Relaxed structures: Ag3MnF7

The outermost plane of Ag on both faces of a (010) film of Ag3MnF7 was replaced by Na, Cu or Au. The film has 33 atoms in its cell. They relaxed, at the in-plane lattice that an earlier step gave it.

A (010) film of Ag3MnF7, about 11 Å thick (on the ordered crystal's own axes), spin-polarized, relaxed in PBEsol:
33
Lattice="7.3228 -0.0009 0 -1.0367 5.8309 0 0 0 23.2782" pbc="T T F"
F 0.141 5.404 6.693
Ag 2.404 5.543 6.842
F 4.8 5.609 6.956
F 0.167 1.575 8.004
F 3.334 1.588 7.969
Mn 6.289 5.625 8.054
F 6.066 3.836 8.193
Ag 3.716 3.682 8.341
F 0.324 5.544 9.263
F 6.176 0.026 9.486
Ag 3.723 0.097 9.687
Ag -0.25 2.551 9.987
F 2.091 3.421 10.31
F 4.472 2.528 10.38
Ag 0.264 0.319 11.639
F 2.636 1.258 11.639
Mn 3.259 2.996 11.639
F -0.542 3.907 11.639
F 3.736 4.749 11.639
F 4.472 2.528 12.898
F 2.091 3.421 12.969
Ag -0.25 2.551 13.291
Ag 3.723 0.097 13.591
F 6.176 0.026 13.793
F 0.324 5.544 14.016
Ag 3.716 3.682 14.937
F 6.066 3.836 15.085
Mn 6.289 5.625 15.225
F 0.167 1.575 15.274
F 3.334 1.588 15.309
F 4.8 5.609 16.322
Ag 2.404 5.543 16.437
F 0.141 5.404 16.585

A (010) film of Ag3MnF7, about 11 Å thick (on the ordered crystal's own axes), spin-polarized, relaxed in r2SCAN:
33
Lattice="7.3228 -0.0009 0 -1.0367 5.8309 0 0 0 23.2782" pbc="T T F"
F 0.091 5.367 6.604
Ag 2.364 5.549 6.748
F 4.768 5.607 6.925
F 0.184 1.562 7.9
F 3.321 1.564 7.941
Mn 6.279 5.62 7.988
F 6.043 3.832 8.152
Ag 3.691 3.675 8.299
F 0.334 5.523 9.17
F 6.198 0.05 9.44
Ag 3.721 0.12 9.697
Ag -0.212 2.561 9.922
F 2.132 3.485 10.314
F 4.487 2.517 10.379
Ag 0.212 0.27 11.639
F 2.594 1.312 11.639
Mn 3.293 3.02 11.639
F -0.488 3.874 11.639
F 3.84 4.75 11.639
F 4.487 2.517 12.9
F 2.132 3.485 12.964
Ag -0.212 2.561 13.357
Ag 3.721 0.12 13.581
F 6.198 0.05 13.839
F 0.334 5.523 14.108
Ag 3.691 3.675 14.979
F 6.043 3.832 15.126
F 3.321 1.564 15.337
Mn 6.279 5.62 15.29
F 0.184 1.562 15.378
F 4.768 5.607 16.353
Ag 2.364 5.549 16.531
F 0.091 5.367 16.674

A (010) film of Ag3MnF7, about 11 Å thick (on the ordered crystal's own axes), with Na for the outermost Ag, spin-polarized, relaxed in PBEsol:
33
Lattice="7.3228 -0.0009 0 -1.0367 5.8309 0 0 0 22.8804" pbc="T T F"
F -0.351 5.491 6.103
Na 2.806 0.072 6.535
F 4.531 5.567 7.078
F 0.153 1.478 7.832
F 3.449 1.558 7.844
F 6.067 3.725 7.789
Mn 6.252 5.515 7.753
Ag 3.647 3.697 8.142
F 0.587 5.305 8.454
F 5.522 5.637 9.439
Ag 4.052 0.223 9.506
Ag -0.197 2.602 9.733
F 2.143 3.423 10.102
F 4.554 2.619 10.194
Ag 0.434 0.377 11.44
F 2.718 1.292 11.44
Mn 3.307 3.041 11.44
F -0.363 3.926 11.44
F 3.732 4.827 11.44
F 4.554 2.619 12.686
F 2.143 3.423 12.778
Ag -0.197 2.602 13.147
Ag 4.052 0.223 13.375
F 5.522 5.637 13.441
F 0.587 5.305 14.426
Ag 3.647 3.697 14.739
F 0.153 1.478 15.048
F 3.449 1.558 15.036
F 6.067 3.725 15.091
Mn 6.252 5.515 15.128
F 4.531 5.567 15.802
Na 2.806 0.072 16.346
F -0.351 5.491 16.777

A (010) film of Ag3MnF7, about 11 Å thick (on the ordered crystal's own axes), with Na for the outermost Ag, spin-polarized, relaxed in r2SCAN:
33
Lattice="7.3228 -0.0009 0 -1.0367 5.8309 0 0 0 22.8804" pbc="T T F"
F -0.354 5.437 6.04
Na 2.786 0.095 6.473
F 4.533 5.598 7.03
F 0.205 1.457 7.732
F 6.022 3.716 7.743
Mn 6.251 5.502 7.687
F 3.397 1.55 7.82
Ag 3.614 3.698 8.095
F 0.59 5.252 8.384
F 5.537 5.659 9.378
Ag 4.018 0.227 9.504
Ag -0.174 2.617 9.655
F 2.172 3.494 10.114
F 4.564 2.621 10.187
Ag 0.433 0.313 11.44
F 2.696 1.343 11.44
Mn 3.338 3.074 11.44
F -0.352 3.875 11.44
F 3.823 4.838 11.44
F 4.564 2.621 12.693
F 2.172 3.494 12.767
Ag -0.174 2.617 13.225
Ag 4.018 0.227 13.376
F 5.537 5.659 13.503
F 0.59 5.252 14.497
Ag 3.614 3.698 14.785
F 0.205 1.457 15.148
F 3.397 1.55 15.06
F 6.022 3.716 15.138
Mn 6.251 5.502 15.193
F 4.533 5.598 15.85
Na 2.786 0.095 16.407
F -0.354 5.437 16.84

A (010) film of Ag3MnF7, about 11 Å thick (on the ordered crystal's own axes), with Cu for the outermost Ag, spin-polarized, relaxed in PBEsol:
33
Lattice="7.3228 -0.0009 0 -1.0367 5.8309 0 0 0 22.8804" pbc="T T F"
F 0.522 5.402 6.702
F 4.358 5.569 6.812
Cu 2.445 5.648 6.87
F 0.185 1.577 7.746
F 3.346 1.569 7.661
F 6.079 3.867 7.928
Mn -0.951 5.637 7.899
Ag 3.63 3.671 8.098
F 0.343 5.609 9.248
F 6.171 0.056 9.263
Ag 3.736 0.078 9.526
Ag -0.278 2.534 9.766
F 2.077 3.361 10.115
F 4.46 2.528 10.153
Ag 0.279 0.3 11.44
F 2.685 1.222 11.44
Mn 3.258 2.97 11.44
F -0.583 3.857 11.44
F 3.728 4.724 11.44
F 4.46 2.528 12.728
F 2.077 3.361 12.765
Ag -0.278 2.534 13.115
Ag 3.736 0.078 13.354
F 6.171 0.056 13.618
F 0.343 5.609 13.632
Ag 3.63 3.671 14.782
F 6.079 3.867 14.953
Mn -0.951 5.637 14.982
F 0.185 1.577 15.135
F 3.346 1.569 15.219
Cu 2.445 5.648 16.011
F 4.358 5.569 16.069
F 0.522 5.402 16.179
